Tetragonal RhPtCu6 from first principles

RhPtCu6 was built from CoPtCu6 (P4/mmm; itself made from Fe3Pt by substitution) by replacing Co by Rh.

Method
Structure relaxed by PBE in a DFT program. Relaxed separately: the machine-learned potential MACE-MPA-0.

Computing times, on virtual CPUs of a shared Intel Xeon (Granite Rapids) server
Method | k-points | One run
PBE | 10×10×5 | 2.1 min on 1 CPU
r2SCAN | 10×10×5 | 6.9 min on 1 CPU
MACE-MPA-0 | n/a | under 1 s on 1 CPU
One run is the wall time to compute the 8-atom cell from scratch, at fixed geometry with those k-points, plus any analysis of its bands, orbitals and charges, which differs between methods.

The density of states is a broadened average over interpolated bands, and can be 20% or more from the value at the Fermi level itself.

Properties
Formation energy (eV/atom): PBE gives −0.041, MACE-MPA-0 gives −0.056
Volume per atom (Å³): PBE gives 12.77, MACE-MPA-0 gives 12.84
Bulk modulus (GPa): MACE-MPA-0 gives 147
Density of states at E_F (states/eV per atom): PBE gives 0.72

It has no band gap in PBE, and the states at the Fermi level are mainly Cu d and Rh d.

Stability
At 0 K, MACE-MPA-0 finds no imaginary vibration in a supercell of 32 atoms.

Structure
Tetragonal, P4/mmm (No. 123), with a = 3.707 Å, c = 7.434 Å
Rh 1d (1/2, 1/2, 1/2)
Cu 4i (0, 1/2, 0.252), 1a (0, 0, 0), 1b (0, 0, 1/2)
Pt 1c (1/2, 1/2, 0)